Computed properties of HfWS2Se2 (Cm)

HfWS2Se2 was modelled from HfSnS2Se2 (Cm; itself made from HfSe2 by substitution) by replacing Sn by W.

The geometry is from rVV10 (our DFT code, 420 eV cutoff) under symmetry constraints. Values from r2SCAN+rVV10 (our DFT code) follow a separate relaxation.

Computing times, on virtual CPUs of a shared AMD EPYC server
Method | k-points | One run
rVV10 (our DFT code) | 10×7×10 | 2.1 min on 1 CPU
SCAN+rVV10 (VASP) | 10×7×10 | not given
r2SCAN+rVV10 (our DFT code) | 10×7×10 | 2 min on 1 CPU
HSE06 (our DFT code) | 6×4×6 | 2.3 min on 2 CPUs
HSE12s (our DFT code) | 6×4×6 | 2.2 min on 2 CPUs
One run is the wall time to compute the 6-atom cell from scratch, at fixed geometry with those k-points, plus any analysis of its bands, orbitals and charges, which differs between methods.

A machine-learned potential finds that this structure, once disturbed, distorts and gains at least 50 meV per atom. The formation energy's elemental references include the S8 molecule. The density of states is a broadened average over interpolated bands, and can be 20% or more from the value at the Fermi level itself. The geometry comes from the rVV10 functional, which tends to make lattice constants too large, by up to about 3%.

The crystal is monoclinic (Cm). Its primitive cell in JSON:
{"lattice_angstrom": [[0.0, 3.5107, 0.0], [-2.7457, 0.0, 5.4556], [6.7892, -1.7554, 0.0715]], "species": ["S", "S", "Se", "Se", "W", "Hf"], "fractional": [[0.3749, 0.7237, 0.7498], [0.8716, 0.1954, 0.7433], [0.632, 0.2906, 0.2639], [0.1338, 0.8042, 0.2676], [0.997, 0.9945, 0.994], [0.4907, 0.4916, 0.9813]]}

Property | Method and value
Formation energy (eV/atom) | rVV10 gives −0.879, r2SCAN+rVV10 gives −1.018
Volume per atom (Å³) | rVV10 gives 21.79, r2SCAN+rVV10 gives 21.20
Bulk modulus (GPa) | rVV10 gives 42, r2SCAN+rVV10 gives 42
Density of states at E_F (states/eV per atom) | rVV10 gives 0.56, r2SCAN+rVV10 gives 0.50
Shear modulus (GPa) | rVV10 gives 27, r2SCAN+rVV10 gives 29

It has no band gap in rVV10.

At 0 K, rVV10 finds no imaginary vibration at the zone centre.